Relaxed structures: C

In pure C, one C atom in 36 (site 1 of 2) was replaced by B, P or Ge. All runs used one cell of 36 atoms, in which the atoms and the lattice relaxed.

B substituting for C (site 1 of 2) in C (P63/mmc), 1 in 36, relaxed in rev-vdW-DF2 (VASP):
{"group": "R3m", "cell": {"a": 7.43, "c": 19.822}, "sites": [["B", "3a", 0, 0, 0.9166], ["C", "3a", 0, 0, 0.0831], ["C", "3a", 0, 0, 0.25], ["C", "3a", 0, 0, 0.4166], ["C", "3a", 0, 0, 0.5833], ["C", "3a", 0, 0, 0.7503], ["C", "9b", 0.1027, 0.5513, 0.5833], ["C", "9b", 0.111, 0.5555, 0.25], ["C", "9b", 0.1111, 0.5556, 0.9166], ["C", "9b", 0.2222, 0.4443, 0.75], ["C", "9b", 0.2222, 0.4444, 0.0833], ["C", "9b", 0.2222, 0.4444, 0.4168], ["C", "18c", 0, 0.3333, 0.75], ["C", "18c", 0.0009, 0.332, 0.25]]}

P substituting for C (site 1 of 2) in C (P63/mmc), 1 in 36, spin-polarized, relaxed in rev-vdW-DF2 (VASP):
{"group": "R3m", "cell": {"a": 7.455, "c": 20.721}, "sites": [["C", "3a", 0, 0, 0.0878], ["C", "3a", 0, 0, 0.2402], ["C", "3a", 0, 0, 0.4181], ["C", "3a", 0, 0, 0.5793], ["C", "3a", 0, 0, 0.7526], ["C", "9b", 0.0914, 0.5457, 0.584], ["C", "9b", 0.1108, 0.2215, 0.5798], ["C", "9b", 0.1108, 0.2216, 0.2405], ["C", "9b", 0.222, 0.444, 0.7538], ["C", "9b", 0.2222, 0.1111, 0.7523], ["C", "9b", 0.2222, 0.1111, 0.4186], ["C", "18c", 0.0001, 0.3334, 0.4192], ["C", "18c", 0.0008, 0.3378, 0.9115], ["P", "3a", 0, 0, 0.9504]]}

Ge substituting for C (site 1 of 2) in C (P63/mmc), 1 in 36, relaxed in rev-vdW-DF2 (VASP):
{"group": "R3m", "cell": {"a": 7.471, "c": 20.489}, "sites": [["C", "3a", 0, 0, 0.0828], ["C", "3a", 0, 0, 0.238], ["C", "3a", 0, 0, 0.4165], ["C", "3a", 0, 0, 0.5789], ["C", "3a", 0, 0, 0.7518], ["C", "9b", 0.0841, 0.5421, 0.5898], ["C", "9b", 0.1108, 0.2216, 0.5804], ["C", "9b", 0.1109, 0.2219, 0.2386], ["C", "9b", 0.2212, 0.4424, 0.7516], ["C", "9b", 0.222, 0.111, 0.7515], ["C", "9b", 0.2222, 0.1111, 0.417], ["C", "18c", 0.0005, 0.3335, 0.418], ["C", "18c", 0.0013, 0.3389, 0.9124], ["Ge", "3a", 0, 0, 0.9628]]}
